Crystal record: Mg23Gd6C (Fm-3m)

The starting structure is Materials Project mp-1192643.

VASP relaxed the atoms and the lattice in PBE+U, with PBE PAW potentials (C, Mg, Gd), a 520 eV cutoff, Gaussian smearing of 0.1 eV, U = 6 eV on Gd f and 3×3×3 k-points along the computed cell's own vectors. The spins are collinear and spin–orbit coupling is left out, so no moment has an orbital part. An atom's moment is the part within a sphere round it, so the atoms' moments needn't add up to the cell's. In a test, a search of spin orders like the one below ended with antiparallel spins for three in four known antiferromagnets, and with parallel ones for seven in eight ferromagnets.

Computing times, on virtual CPUs of a shared server
Method | k-points | Work | Runs | Total CPU time
PBE+U (VASP) | 3×3×3 | 1 cell of 30 atoms, relaxed | 4 | 5 h
A total includes any relaxation, mostly from another method's geometry, and further runs for band edges, spin states, other properties or references, whose cells and meshes can differ.

The PBE+U formation energy is against the pure elements, each relaxed by the same method, and has no fitted corrections. In a test on known compounds, such values lay typically 0.05 eV per atom from measured enthalpies, and over 0.18 in one case of ten. It doesn't show whether the crystal is stable against other compounds.

The crystal is cubic, Fm-3m (No. 225), with a = 14.286 Å. These and the sites are of the conventional cell, and the computed one has 30 atoms.

Element | Site | Position | Spin moment in PBE+U (μB)
C | 4a | 0, 0, 0 | −0.14
Mg | 32f | 0.1703, 0.1703, 0.1703 | 0.00
Mg | 32f | 0.1201, 0.1201, 0.3799 | 0.00
Mg | 24d | 0, 1/4, 1/4 | 0.00
Mg | 4b | 0, 0, 1/2 | −0.01
Gd | 24e | 0, 0, 0.1789 | 7.00

Property | Method and value
Net spin moment of the 30-atom cell | PBE+U gives 45.12 μB
Formation energy | PBE+U gives −0.083 eV/atom
Volume | PBE+U gives 24.30 Å³ per atom

In PBE+U the state given has parallel spins, and no gap or one of under 0.1 eV. Its spins started with sizes of 7 μB on Gd. The crystal was first relaxed from a start with parallel spins, and two other patterns of signs were then tried at that geometry. The first state is the one given. The nearest other had antiparallel spins that don't cancel, with a net moment of 30.30 μB for this cell, and lay 3 meV per atom of Gd above it. So small a difference leaves the true order open. The relaxation kept the symmetry of the atoms and their starting spins. Any distortions of under 0.02 Å were then averaged out.

The measured lattice constant a is 14.32 Å at 298 K (Wrubl et al., 2015), while PBE+U gives 14.286 Å.